Relaxed structures: Al5InP3As3

The amount of Si in Al5InP3As3 was varied, by putting it in place of one As atom (site 2 of 2) in cells of 36 and 24 atoms. In each cell the atoms and the lattice relaxed.

Si substituting for As (site 2 of 2) in Al5InP3As3 (Cm), 11.1% Si, spin-polarized, relaxed in PBEsol (VASP):
36
Lattice="-1.9728 5.6971 -6.5614 3.9475 -4.557 -6.5614 -7.9951 -4.616 -6.581" pbc="T T T"
Al -4.006 -4.628 -16.369
Al -6.011 -1.155 -16.369
Al -2.026 -1.17 -16.361
P -4.018 -2.32 -15.729
In -4.088 -2.36 -13.188
As -4.063 -6.716 -12.272
As -1.923 -3.488 -12.264
As -7.847 -0.161 -12.272
As -0.106 -0.061 -12.253
As -3.982 0.079 -12.264
Si -6.094 -3.518 -12.211
Al -5.996 -3.462 -9.799
Al -2.014 -3.468 -9.803
Al 1.956 -3.415 -9.803
Al -4.01 -0.011 -9.803
Al -0.025 -0.014 -9.804
Al -1.979 3.401 -9.803
P -2.018 -1.165 -9.145
P -4.005 -4.586 -9.003
P -0.021 -4.581 -9.03
P -5.974 -1.175 -9.003
P 1.972 -1.133 -9.048
P -3.978 2.272 -9.03
P 0.005 2.275 -9.048
Al 1.924 -1.096 -6.672
Al 0.013 2.214 -6.672
In -7.985 -4.61 -6.61
Al -4.001 -4.609 -6.628
Al -0.03 -4.587 -6.646
Al -5.992 -1.16 -6.628
In -2.029 -1.172 -6.617
Al -3.988 2.267 -6.646
As -4.113 -2.375 -5.688
As 0.084 -2.355 -5.704
As -1.998 1.25 -5.704
P -0.005 -0.003 -2.552

Si substituting for As (site 2 of 2) in Al5InP3As3 (Cm), 16.7% Si, relaxed in PBEsol (VASP):
24
Lattice="-5.9518 -3.4363 -0.0068 -0.0047 -6.8644 -0.0034 -1.9727 -1.139 13.1508" pbc="T T T"
As -5.951 -7.892 0.858
As -3.863 -4.636 0.861
As -2.086 -1.204 0.879
Al -5.955 -7.999 3.309
Al -3.958 -4.586 3.312
Al -1.985 -1.146 3.325
P -3.967 -2.291 3.996
P -5.95 -5.719 4.075
P -1.98 -5.721 4.078
Al -1.949 -5.756 6.455
Al -5.964 -5.675 6.451
In -4.033 -2.329 6.535
As -3.978 -6.73 7.438
As -1.87 -3.508 7.441
Si -6.062 -3.5 7.513
Al -3.968 -6.831 9.919
Al -5.93 -3.423 9.928
Al -1.953 -3.449 9.923
P -1.983 -1.145 10.574
P -5.926 -8.001 10.708
P -3.945 -4.56 10.712
Al -5.936 -8.002 13.087
Al -3.951 -4.568 13.09
In -1.981 -1.144 13.097
